Hexagonal Nd9Mo4Fe from first principles

The starting structure is that of Zr9Mo4Ni (P63/mmc), with Zr replaced by Nd, and Ni replaced by Fe.

VASP relaxed the atoms and the lattice in PBE, with PBE PAW potentials (Fe_pv, Mo_pv, Nd_3), a 520 eV cutoff, Gaussian smearing of 0.1 eV and 3×3×3 k-points along the computed cell's own vectors. The spins are collinear and spin–orbit coupling is left out, so no moment has an orbital part. An atom's moment is the part within a sphere round it, so the atoms' moments needn't add up to the cell's. In a test, such moments on V to Ni lay typically 0.2 to 0.4 μB from measured ordered moments. In a test, a search of spin orders like the one below ended with antiparallel spins for three in four known antiferromagnets, and with parallel ones for seven in eight ferromagnets.

Computing times, on virtual CPUs of a shared Intel Xeon server
Method | k-points | Work | Runs | Total CPU time
PBE (VASP) | 3×3×3 | 1 cell of 28 atoms, relaxed | 6 | 6.9 h
A total includes any relaxation, mostly from another method's geometry, and further runs for band edges, spin states, other properties or references, whose cells and meshes can differ.

A machine-learned potential finds that the relaxed structure, once disturbed, distorts and gains about 14 meV per atom or more. The 4f electrons of Nd are frozen in the core, as in Nd³⁺, so no computed moment includes theirs. By Hund's rules the free ion has 3.27 μB, from spin and orbit together, and a crystal's field can lower that. The PBE formation energy is against the pure elements, each relaxed by the same method, and has no fitted corrections. In a test on known compounds, such values lay typically 0.05 eV per atom from measured enthalpies, and over 0.18 in one case of ten.

Net spin moment of the 28-atom cell, without the 4f electrons of Nd: PBE gives 3.71 μB
Formation energy: PBE gives 0.256 eV/atom
Volume: PBE gives 26.22 Å³ per atom

In PBE the state given has parallel spins, and no gap or one of under 0.1 eV. Its spins started with sizes of 3 μB on Fe. The crystal was first relaxed from a start with parallel spins, and one other pattern of signs was then tried at that geometry. The first state is the one given. The other had antiparallel spins that cancel, and lay 20 meV per atom of Fe above it. An order that wasn't tried may lie lower. The relaxation kept the symmetry of the atoms and their starting spins. Any distortions of under 0.02 Å were then averaged out.

As the formation energy is positive, the crystal is unstable against its elements in this method.

The crystal is hexagonal, P63/mmc (No. 194), with a = 9.785 Å, c = 8.855 Å. These and the sites are of the conventional cell, and the computed one has 28 atoms.

Element | Site | Position | Spin moment in PBE, without the 4f electrons of Nd (μB)
Fe | 2c | 1/3, 2/3, 1/4 | 1.97
Mo | 6h | 0.1930, 0.0965, 1/4 | 0.11
Mo | 2a | 0, 0, 0 | 0.00
Nd | 12k | 0.1936, 0.3871, 0.0549 | −0.04
Nd | 6h | 0.5355, 0.0710, 1/4 | −0.01